Relaxed structures: KHBr2

One point defect at a time was put into KHBr2: H vacancy; Br vacancy; H interstitial. The perfect cell has 32 atoms. Its lattice was held, and the atoms relaxed.

KHBr2 (P63/mmc), relaxed in PBEsol:
{"group": "P6_3/mmc", "cell": {"a": 5.116, "c": 12.645}, "sites": [["Br", "4f", "1/3", "2/3", 0.6154], ["H", "2d", "1/3", "2/3", 0.75], ["K", "2a", 0, 0, 0]]}

A neutral H vacancy in KHBr2 (P63/mmc), 32-atom cell, spin-polarized, relaxed in HSE06:
{"group": "P-6m2", "cell": {"a": 10.357, "c": 12.875}, "sites": [["Br", "2g", 0, 0, 0.1102], ["Br", "2i", "2/3", "1/3", 0.368], ["Br", "6n", 0.0037, 0.5018, 0.1316], ["Br", "6n", 0.1637, 0.3274, 0.3682], ["H", "1f", "2/3", "1/3", 0.5], ["H", "3j", 0.0046, 0.5023, 0], ["H", "3k", 0.1629, 0.3258, 0.5], ["K", "2h", "1/3", "2/3", 0.2548], ["K", "6n", 0.3315, 0.1657, 0.2443]]}

A neutral H vacancy in KHBr2 (P63/mmc), 32-atom cell, spin-polarized, relaxed in PBEsol:
{"group": "P-6m2", "cell": {"a": 10.232, "c": 12.645}, "sites": [["Br", "2g", 0, 0, 0.1122], ["Br", "2i", "2/3", "1/3", 0.365], ["Br", "6n", 0.0036, 0.5018, 0.1346], ["Br", "6n", 0.1637, 0.3275, 0.3653], ["H", "1f", "2/3", "1/3", 0.5], ["H", "3j", 0.0046, 0.5023, 0], ["H", "3k", 0.1628, 0.3256, 0.5], ["K", "2h", "1/3", "2/3", 0.2547], ["K", "6n", 0.3311, 0.1655, 0.2439]]}

A neutral H vacancy in KHBr2 (P63/mmc), 32-atom cell, spin-polarized, relaxed in r2SCAN:
{"group": "P-6m2", "cell": {"a": 10.22, "c": 12.87}, "sites": [["Br", "2g", 0, 0, 0.1117], ["Br", "2i", "2/3", "1/3", 0.3677], ["Br", "6n", 0.0045, 0.5023, 0.1319], ["Br", "6n", 0.1634, 0.3267, 0.3679], ["H", "1f", "2/3", "1/3", 0.5], ["H", "3j", 0.0056, 0.5028, 0], ["H", "3k", 0.1624, 0.3249, 0.5], ["K", "2h", "1/3", "2/3", 0.2558], ["K", "6n", 0.3315, 0.1657, 0.244]]}

A neutral Br vacancy in KHBr2 (P63/mmc), 32-atom cell, spin-polarized, relaxed in HSE06:
{"group": "P3m1", "cell": {"a": 10.357, "c": 12.875}, "sites": [["Br", "1a", 0, 0, 0.3602], ["Br", "1c", "2/3", "1/3", 0.6097], ["Br", "1c", "2/3", "1/3", 0.8786], ["Br", "3d", 0.0019, 0.5009, 0.1253], ["Br", "3d", 0.0036, 0.5018, 0.3887], ["Br", "3d", 0.1622, 0.3244, 0.8926], ["Br", "3d", 0.1649, 0.3298, 0.6285], ["H", "1a", 0, 0, 0.1801], ["H", "1c", "2/3", "1/3", 0.7305], ["H", "3d", 0.0037, 0.5019, 0.2575], ["H", "3d", 0.1627, 0.3254, 0.7568], ["K", "1b", "1/3", "2/3", 0.0031], ["K", "1b", "1/3", "2/3", 0.5115], ["K", "3d", 0.3114, 0.1557, 0.4876], ["K", "3d", 0.3477, 0.1738, 0.9999]]}

A neutral Br vacancy in KHBr2 (P63/mmc), 32-atom cell, spin-polarized, relaxed in PBEsol:
{"group": "P3m1", "cell": {"a": 10.232, "c": 12.645}, "sites": [["Br", "1a", 0, 0, 0.3528], ["Br", "1c", "2/3", "1/3", 0.6103], ["Br", "1c", "2/3", "1/3", 0.8816], ["Br", "3d", 0.0025, 0.5012, 0.1209], ["Br", "3d", 0.0038, 0.5019, 0.3902], ["Br", "3d", 0.1631, 0.3262, 0.8929], ["Br", "3d", 0.1646, 0.3292, 0.6233], ["H", "1a", 0, 0, 0.1857], ["H", "1c", "2/3", "1/3", 0.7392], ["H", "3d", 0.0044, 0.5022, 0.2569], ["H", "3d", 0.1628, 0.3255, 0.7563], ["K", "1b", "1/3", "2/3", 0.002], ["K", "1b", "1/3", "2/3", 0.5116], ["K", "3d", 0.3145, 0.1572, 0.4888], ["K", "3d", 0.3414, 0.1707, 0.0044]]}

A neutral Br vacancy in KHBr2 (P63/mmc), 32-atom cell, spin-polarized, relaxed in r2SCAN:
{"group": "P3m1", "cell": {"a": 10.22, "c": 12.87}, "sites": [["Br", "1a", 0, 0, 0.352], ["Br", "1c", "2/3", "1/3", 0.6112], ["Br", "1c", "2/3", "1/3", 0.8786], ["Br", "3d", 0.0036, 0.5018, 0.1247], ["Br", "3d", 0.0067, 0.5034, 0.3887], ["Br", "3d", 0.1623, 0.3247, 0.8912], ["Br", "3d", 0.1632, 0.3263, 0.6268], ["H", "1a", 0, 0, 0.1765], ["H", "1c", "2/3", "1/3", 0.735], ["H", "3d", 0.0067, 0.5034, 0.2582], ["H", "3d", 0.1615, 0.323, 0.7566], ["K", "1b", "1/3", "2/3", 0.0015], ["K", "1b", "1/3", "2/3", 0.5159], ["K", "3d", 0.313, 0.1565, 0.4874], ["K", "3d", 0.3436, 0.1718, 0.0044]]}

A neutral H interstitial in KHBr2 (P63/mmc), 32-atom cell, spin-polarized, relaxed in HSE06:
33
Lattice="10.3569 0 0 -5.1785 8.9694 0 0 0 12.8751" pbc="T T T"
K 2.424 4.578 0.006
K 5.055 0.109 0.107
K 7.595 4.534 0.116
Br -0.101 3.048 1.523
Br 2.499 7.53 1.519
Br -2.74 7.562 1.528
Br 4.915 3.132 1.795
H 7.93 1.478 3.088
H -0.101 3.066 3.225
H 2.471 7.529 3.221
H -2.774 7.583 3.224
H 7.265 1.752 3.287
Br 4.953 3.113 4.639
Br -0.112 3.086 4.914
Br 2.433 7.529 4.912
Br -2.793 7.593 4.917
K 5.006 0.111 6.36
K 2.443 4.572 6.425
K 7.597 4.574 6.35
K 10.168 0.102 6.475
Br 2.455 1.591 7.959
Br 7.547 1.621 7.957
Br 5.037 6.041 7.959
Br -0.178 6.083 7.963
H 2.496 1.593 9.658
H 7.558 1.615 9.66
H 5.047 6.009 9.657
H -0.19 6.085 9.665
Br 2.513 1.592 11.354
Br 7.598 1.594 11.354
Br 5.049 6.002 11.352
Br -0.197 6.084 11.361
K 10.24 0.071 12.817

A neutral H interstitial in KHBr2 (P63/mmc), 32-atom cell, spin-polarized, relaxed in PBEsol:
33
Lattice="10.2323 0 0 -5.1162 8.8615 0 0 0 12.6448" pbc="T T T"
K 2.39 4.544 0.019
K 4.986 0.13 0.11
K 7.507 4.478 0.122
Br -0.101 3 1.461
Br -2.711 7.476 1.466
Br 2.461 7.476 1.46
Br 4.865 3.096 1.739
H 7.847 1.506 3.02
H 7.155 1.77 3.203
H -0.101 3.008 3.166
H -2.751 7.487 3.166
H 2.444 7.467 3.164
Br 4.91 3.043 4.581
Br -0.109 3.025 4.865
Br -2.772 7.482 4.868
Br 2.415 7.453 4.864
K 4.941 0.088 6.243
K 7.502 4.49 6.223
K 2.429 4.508 6.29
K 10.049 0.091 6.376
Br 2.431 1.569 7.785
Br 7.446 1.587 7.781
Br 4.985 5.948 7.784
Br -0.17 5.983 7.782
H 2.473 1.588 9.489
H 7.459 1.595 9.487
H 4.991 5.919 9.488
H -0.189 6.004 9.488
Br 2.483 1.6 11.194
Br 7.504 1.579 11.189
Br 4.99 5.924 11.192
Br -0.203 6.024 11.193
K 10.117 0.074 12.577
